Relaxed structures: NbFeP

Films of NbFeP with (010) faces were cut to different thicknesses. Each has the bulk's composition, and bare surfaces. The in-plane lattice was held at the bulk's, and all atoms relaxed.

NbFeP (Pnma), relaxed in PBEsol (VASP):
{"group": "Pnma", "cell": {"a": 6.085, "b": 3.558, "c": 6.877}, "sites": [["Fe", "4c", 0.1416, 0.25, 0.4377], ["Nb", "4c", 0.0217, 0.25, 0.8231], ["P", "4c", 0.2222, 0.75, 0.6186]]}

The (010) surface of NbFeP (Pnma), 3.6 Å film, spin-polarized, relaxed in PBEsol (VASP):
12
Lattice="6.8767 0 0 0 6.0845 0 0 0 14.7792" pbc="T T F"
P 0.874 1.648 6.211
P 2.565 4.69 6.211
Nb 5.675 0.238 6.783
Fe 2.989 0.904 6.759
Nb 4.64 3.281 6.783
Fe 0.449 3.946 6.759
Fe 6.428 2.138 8.02
Nb 2.237 2.804 7.996
Fe 3.887 5.181 8.02
Nb 1.202 5.846 7.996
P 4.312 1.394 8.568
P 6.003 4.437 8.568

The (010) surface of NbFeP (Pnma), 5.3 Å film, spin-polarized, relaxed in PBEsol (VASP):
18
Lattice="6.8767 0 0 0 6.0845 0 0 0 16.5583" pbc="T T F"
P 0.802 1.647 6.409
P 2.637 4.69 6.409
Fe 3.009 0.822 6.505
Fe 0.429 3.864 6.505
Nb 5.609 0.163 6.659
Nb 4.706 3.205 6.659
P 4.112 1.394 8.279
Fe 6.38 2.174 8.279
Nb 2.134 2.977 8.279
P 6.203 4.437 8.279
Fe 3.935 5.216 8.279
Nb 1.304 6.019 8.279
Nb 5.609 0.163 9.899
Nb 4.706 3.205 9.899
Fe 3.009 0.822 10.053
P 0.802 1.647 10.149
Fe 0.429 3.864 10.053
P 2.637 4.69 10.149

The (010) surface of NbFeP (Pnma), 7.1 Å film, spin-polarized, relaxed in PBEsol (VASP):
24
Lattice="6.8767 0 0 0 6.0845 0 0 0 18.3375" pbc="T T F"
P 0.786 1.661 6.422
P 2.652 4.704 6.422
Fe 3.02 0.852 6.513
Fe 0.419 3.894 6.513
Nb 5.619 0.134 6.65
Nb 4.696 3.176 6.65
Nb 2.213 2.916 8.236
Nb 1.226 5.958 8.236
P 4.224 1.37 8.315
Fe 6.409 2.185 8.28
P 6.091 4.412 8.315
Fe 3.906 5.227 8.28
P 0.786 1.672 10.022
P 2.653 4.715 10.022
Nb 5.651 0.127 10.101
Fe 2.971 0.857 10.057
Nb 4.664 3.169 10.101
Fe 0.467 3.899 10.057
Nb 2.181 2.908 11.688
Nb 1.258 5.95 11.688
Fe 6.458 2.19 11.825
Fe 3.857 5.232 11.825
P 4.225 1.381 11.915
P 6.09 4.423 11.915
